Relaxed structures: SnSiO4

In SnSiO4, every Sn atom was replaced by Ti, Ge or Zr. Each began in the structure of SnSiO4, and the atoms and the lattice relaxed within its symmetry.

SnSiO4 (F-43m), unstable to distortion according to a learned potential, relaxed in SCAN (GPAW):
{"group": "F-43m", "cell": {"a": 8.105}, "sites": [["O", "16e", 0.1151, 0.1151, 0.6151], ["Si", "4b", 0, 0, 0.5], ["Sn", "4d", 0.25, 0.25, 0.75]]}

TiSiO4 (F-43m), relaxed in SCAN (GPAW):
{"group": "F-43m", "cell": {"a": 7.905}, "sites": [["O", "16e", 0.1186, 0.1186, 0.6186], ["Si", "4b", 0, 0, 0.5], ["Ti", "4d", 0.25, 0.25, 0.75]]}

GeSiO4 (F-43m), unstable to distortion according to a learned potential, relaxed in r2SCAN (VASP):
{"group": "F-43m", "cell": {"a": 7.663}, "sites": [["Ge", "4d", 0.25, 0.25, 0.75], ["O", "16e", 0.1209, 0.1209, 0.6209], ["Si", "4b", 0, 0, 0.5]]}

GeSiO4 (F-43m), unstable to distortion according to a learned potential, relaxed in PBE (GPAW):
{"group": "F-43m", "cell": {"a": 7.779}, "sites": [["Ge", "4d", 0.25, 0.25, 0.75], ["O", "16e", 0.1207, 0.1207, 0.6207], ["Si", "4b", 0, 0, 0.5]]}

GeSiO4 (F-43m), unstable to distortion according to a learned potential, relaxed in SCAN (GPAW):
{"group": "F-43m", "cell": {"a": 7.695}, "sites": [["Ge", "4d", 0.25, 0.25, 0.75], ["O", "16e", 0.1208, 0.1208, 0.6208], ["Si", "4b", 0, 0, 0.5]]}

ZrSiO4 (F-43m), relaxed in r2SCAN (VASP):
{"group": "F-43m", "cell": {"a": 8.246}, "sites": [["O", "16e", 0.1135, 0.1135, 0.6135], ["Si", "4b", 0, 0, 0.5], ["Zr", "4d", 0.25, 0.25, 0.75]]}

ZrSiO4 (F-43m), relaxed in SCAN (GPAW):
{"group": "F-43m", "cell": {"a": 8.233}, "sites": [["O", "16e", 0.1142, 0.1142, 0.6142], ["Si", "4b", 0, 0, 0.5], ["Zr", "4d", 0.25, 0.25, 0.75]]}

GeSiO4 (F-43m), held on the lattice of SnSiO4, relaxed in r2SCAN (VASP):
{"group": "F-43m", "cell": {"a": 8.115}, "sites": [["Ge", "4d", 0.25, 0.25, 0.75], ["O", "16e", 0.1204, 0.1204, 0.6204], ["Si", "4b", 0, 0, 0.5]]}

GeSiO4 (F-43m), held on the lattice of SnSiO4, relaxed in SCAN (GPAW):
{"group": "F-43m", "cell": {"a": 8.106}, "sites": [["Ge", "4d", 0.25, 0.25, 0.75], ["O", "16e", 0.1207, 0.1207, 0.6207], ["Si", "4b", 0, 0, 0.5]]}
